Relaxed structures: ScPtGe

In ScPtGe, one Pt atom in 8 was replaced by Zn, Pd or Au. All runs used one cell of 24 atoms, in which the atoms and the lattice relaxed.

ScPtGe (Pnma), relaxed in r2SCAN+rVV10:
{"group": "Pnma", "cell": {"a": 6.593, "b": 4.209, "c": 7.428}, "sites": [["Ge", "4c", 0.1965, 0.75, 0.5929], ["Pt", "4c", 0.2049, 0.25, 0.417], ["Sc", "4c", 0.0015, 0.75, 0.2042]]}

ScPtGe (Pnma), relaxed in HSE06:
{"group": "Pnma", "cell": {"a": 6.605, "b": 4.228, "c": 7.429}, "sites": [["Ge", "4c", 0.1974, 0.75, 0.5923], ["Pt", "4c", 0.2047, 0.25, 0.4174], ["Sc", "4c", 0.0026, 0.75, 0.2065]]}

Zn substituting for Pt in ScPtGe (Pnma), 1 in 8, relaxed in r2SCAN:
24
Lattice="-6.6433 4.216 0.0299 6.6433 4.216 -0.0299 0.0339 4.216 -7.4367" pbc="T T T"
Pt 1.982 9.486 -6.851
Pt 1.99 5.27 -6.809
Ge -1.985 5.27 -6.733
Ge -2.025 9.486 -6.721
Sc 0.06 7.351 -5.947
Sc 0.06 11.621 -5.947
Sc 3.318 7.433 -5.279
Sc -3.325 7.323 -5.249
Ge 1.386 5.27 -4.394
Ge 1.335 9.486 -4.446
Pt -1.326 5.27 -4.316
Zn -1.309 9.486 -4.338
Pt 1.33 3.146 -3.119
Pt 1.33 7.394 -3.119
Ge -1.315 3.144 -3.018
Ge -1.315 7.396 -3.018
Sc -3.311 5.27 -2.2
Sc 3.313 5.27 -2.157
Sc 0.04 1.054 -1.451
Sc -0.012 5.27 -1.493
Ge 2.034 3.155 -0.717
Ge 2.034 7.385 -0.717
Pt -1.941 3.167 -0.601
Pt -1.941 7.373 -0.601

Zn substituting for Pt in ScPtGe (Pnma), 1 in 8, relaxed in PBEsol:
24
Lattice="-6.5527 4.1993 0.0278 6.5527 4.1993 -0.0278 0.0312 4.1993 -7.4188" pbc="T T T"
Pt 1.967 5.249 -6.798
Pt 1.956 9.448 -6.828
Ge -1.949 5.249 -6.714
Ge -1.979 9.448 -6.708
Sc 0.064 7.33 -5.93
Sc 0.064 11.567 -5.93
Sc 3.283 7.396 -5.263
Sc -3.27 7.301 -5.235
Ge 1.385 5.249 -4.389
Ge 1.329 9.448 -4.429
Pt -1.297 5.249 -4.303
Zn -1.305 9.448 -4.327
Pt 1.31 3.136 -3.111
Pt 1.31 7.363 -3.111
Ge -1.316 3.129 -3.014
Ge -1.316 7.369 -3.014
Sc -3.276 5.249 -2.196
Sc 3.26 5.249 -2.157
Sc -0.02 5.249 -1.49
Sc 0.028 1.05 -1.447
Ge 1.99 3.145 -0.713
Ge 1.99 7.354 -0.713
Pt -1.917 3.153 -0.602
Pt -1.917 7.345 -0.602

Zn substituting for Pt in ScPtGe (Pnma), 1 in 8, relaxed in HSE06:
24
Lattice="-6.6296 4.2249 0.0304 6.6296 4.2249 -0.0304 0.0344 4.2249 -7.4247" pbc="T T T"
Pt 1.988 5.281 -6.802
Pt 1.977 9.506 -6.84
Ge -1.982 5.281 -6.726
Ge -2.022 9.506 -6.729
Sc 0.058 7.362 -5.926
Sc 0.058 11.65 -5.926
Sc -3.323 7.339 -5.257
Sc 3.307 7.448 -5.287
Ge 1.391 5.281 -4.384
Ge 1.345 9.506 -4.433
Pt -1.317 5.281 -4.31
Zn -1.315 9.506 -4.328
Pt 1.327 3.154 -3.116
Pt 1.327 7.409 -3.116
Ge -1.311 3.162 -3.01
Ge -1.311 7.401 -3.01
Sc -3.302 5.281 -2.182
Sc 3.308 5.281 -2.136
Sc 0.044 1.056 -1.464
Sc -0.004 5.281 -1.5
Ge 2.025 3.162 -0.71
Ge 2.025 7.4 -0.71
Pt -1.94 3.169 -0.597
Pt -1.94 7.393 -0.597

Pd substituting for Pt in ScPtGe (Pnma), 1 in 8, relaxed in r2SCAN:
24
Lattice="-6.6256 4.2218 0.018 6.6256 4.2218 -0.018 0.0203 4.2218 -7.441" pbc="T T T"
Pt 1.971 5.277 -6.818
Pt 1.972 9.499 -6.841
Ge -1.992 5.277 -6.75
Ge -1.995 9.499 -6.722
Sc 0.015 7.376 -5.931
Sc 0.015 11.622 -5.931
Sc 3.31 7.407 -5.264
Sc -3.316 7.369 -5.246
Ge 1.323 5.277 -4.406
Ge 1.352 9.499 -4.424
Pt -1.341 5.277 -4.332
Pd -1.289 9.499 -4.331
Pt 1.337 3.157 -3.115
Pt 1.337 7.398 -3.115
Ge -1.319 3.157 -3.028
Ge -1.319 7.397 -3.028
Sc -3.287 5.277 -2.177
Sc 3.319 5.277 -2.19
Sc 0.019 1.055 -1.506
Sc -0.006 5.277 -1.516
Ge 2.015 3.163 -0.705
Ge 2.015 7.392 -0.705
Pt -1.946 3.172 -0.606
Pt -1.946 7.383 -0.606

Pd substituting for Pt in ScPtGe (Pnma), 1 in 8, relaxed in PBEsol:
24
Lattice="-6.5335 4.209 0.0158 6.5335 4.209 -0.0158 0.0176 4.209 -7.4182" pbc="T T T"
Pt 1.945 5.261 -6.799
Pt 1.944 9.47 -6.819
Ge -1.951 5.261 -6.731
Ge -1.949 9.47 -6.701
Sc 0.021 7.355 -5.91
Sc 0.021 11.586 -5.91
Sc -3.262 7.349 -5.231
Sc 3.271 7.382 -5.247
Ge 1.32 5.261 -4.391
Ge 1.343 9.47 -4.407
Pt -1.319 5.261 -4.318
Pd -1.271 9.47 -4.316
Pt 1.318 3.148 -3.104
Pt 1.318 7.375 -3.104
Ge -1.319 3.145 -3.024
Ge -1.319 7.378 -3.024
Sc -3.253 5.261 -2.172
Sc 3.262 5.261 -2.184
Sc 0.008 1.052 -1.502
Sc -0.015 5.261 -1.514
Ge 1.971 3.154 -0.698
Ge 1.971 7.369 -0.698
Pt -1.922 3.163 -0.606
Pt -1.922 7.359 -0.606

Pd substituting for Pt in ScPtGe (Pnma), 1 in 8, relaxed in HSE06:
24
Lattice="-6.6011 4.23 0.0143 6.6011 4.23 -0.0143 0.0162 4.23 -7.4283" pbc="T T T"
Pt 1.963 5.288 -6.809
Pt 1.958 9.518 -6.826
Ge -1.983 5.288 -6.744
Ge -1.978 9.518 -6.721
Sc 0.005 7.392 -5.903
Sc 0.005 11.644 -5.903
Sc -3.311 7.387 -5.253
Sc 3.29 7.418 -5.268
Ge 1.321 5.288 -4.394
Ge 1.357 9.518 -4.405
Pt -1.342 5.288 -4.326
Pd -1.297 9.518 -4.322
Pt 1.332 3.164 -3.112
Pt 1.332 7.411 -3.112
Ge -1.318 3.165 -3.029
Ge -1.318 7.411 -3.029
Sc -3.268 5.288 -2.158
Sc 3.311 5.288 -2.172
Sc 0.023 1.058 -1.52
Sc 0.001 5.288 -1.531
Ge 1.998 3.17 -0.697
Ge 1.998 7.405 -0.697
Pt -1.943 3.175 -0.604
Pt -1.943 7.401 -0.604

Au substituting for Pt in ScPtGe (Pnma), 1 in 8, relaxed in r2SCAN:
24
Lattice="-6.656 4.2277 0.0097 6.656 4.2277 -0.0097 0.011 4.2277 -7.4543" pbc="T T T"
Pt 1.968 9.512 -6.851
Ge -2.014 5.285 -6.759
Pt 1.961 5.285 -6.83
Ge -2.067 9.512 -6.8
Sc 0.017 7.377 -5.951
Sc 0.017 11.647 -5.951
Sc -3.348 7.363 -5.261
Sc 3.308 7.434 -5.271
Ge 1.323 5.285 -4.414
Ge 1.358 9.512 -4.431
Pt -1.355 5.285 -4.349
Au -1.378 9.512 -4.348
Pt 1.358 3.168 -3.116
Pt 1.358 7.402 -3.116
Ge -1.288 3.203 -3.002
Ge -1.288 7.366 -3.002
Sc -3.32 5.285 -2.211
Sc 3.318 5.285 -2.17
Sc 0.026 1.057 -1.502
Sc 0.018 5.285 -1.495
Ge 2.035 3.164 -0.704
Ge 2.035 7.405 -0.704
Pt -1.954 3.164 -0.607
Pt -1.954 7.406 -0.607

Au substituting for Pt in ScPtGe (Pnma), 1 in 8, relaxed in PBEsol:
24
Lattice="-6.5636 4.216 0.0099 6.5636 4.216 -0.0099 0.0111 4.216 -7.4319" pbc="T T T"
Pt 1.936 5.27 -6.811
Ge -2.017 9.486 -6.779
Pt 1.942 9.486 -6.829
Ge -1.972 5.27 -6.74
Sc 0.027 7.36 -5.932
Sc 0.027 11.612 -5.932
Sc 3.271 7.411 -5.256
Sc -3.292 7.345 -5.246
Ge 1.322 5.27 -4.397
Ge 1.357 9.486 -4.413
Pt -1.33 5.27 -4.336
Au -1.351 9.486 -4.334
Pt 1.337 3.159 -3.105
Pt 1.337 7.381 -3.105
Ge -1.29 3.192 -3
Ge -1.29 7.348 -3
Sc -3.282 5.27 -2.2
Sc 3.262 5.27 -2.164
Sc 0.015 1.054 -1.498
Sc 0.006 5.27 -1.495
Ge 1.991 3.156 -0.698
Ge 1.991 7.384 -0.698
Pt -1.93 3.155 -0.607
Pt -1.93 7.386 -0.607

Au substituting for Pt in ScPtGe (Pnma), 1 in 8, relaxed in r2SCAN+rVV10:
24
Lattice="-6.618 4.2159 0.0091 6.618 4.2159 -0.0091 0.0103 4.2159 -7.4415" pbc="T T T"
Pt 1.95 5.27 -6.819
Ge -2.047 9.486 -6.788
Pt 1.956 9.486 -6.836
Ge -1.999 5.27 -6.748
Sc 0.018 7.358 -5.939
Sc 0.018 11.613 -5.939
Sc -3.327 7.344 -5.252
Sc 3.291 7.411 -5.261
Ge 1.322 5.27 -4.406
Ge 1.355 9.486 -4.422
Pt -1.345 5.27 -4.344
Au -1.369 9.486 -4.341
Pt 1.348 3.159 -3.108
Pt 1.348 7.381 -3.108
Ge -1.288 3.194 -3
Ge -1.288 7.346 -3
Sc -3.303 5.27 -2.205
Sc 3.298 5.27 -2.168
Sc 0.023 1.054 -1.501
Sc 0.015 5.27 -1.496
Ge 2.018 3.157 -0.701
Ge 2.018 7.383 -0.701
Pt -1.944 3.154 -0.608
Pt -1.944 7.385 -0.608

Au substituting for Pt in ScPtGe (Pnma), 1 in 8, relaxed in HSE06:
24
Lattice="-6.6391 4.2299 0.0096 6.6391 4.2299 -0.0096 0.0108 4.2299 -7.4455" pbc="T T T"
Ge -2.007 5.287 -6.754
Pt 1.96 5.287 -6.824
Ge -2.056 9.517 -6.795
Pt 1.966 9.517 -6.842
Sc 0.012 7.379 -5.934
Sc 0.012 11.655 -5.934
Sc -3.345 7.369 -5.266
Sc 3.294 7.435 -5.276
Ge 1.326 5.287 -4.405
Ge 1.361 9.517 -4.423
Pt -1.347 5.287 -4.344
Au -1.368 9.517 -4.341
Pt 1.35 3.169 -3.112
Pt 1.35 7.406 -3.112
Ge -1.29 3.206 -3.002
Ge -1.29 7.369 -3.002
Sc -3.307 5.287 -2.197
Sc 3.314 5.287 -2.157
Sc 0.03 1.057 -1.51
Sc 0.023 5.287 -1.504
Ge 2.025 3.166 -0.7
Ge 2.025 7.408 -0.7
Pt -1.954 3.164 -0.606
Pt -1.954 7.41 -0.606
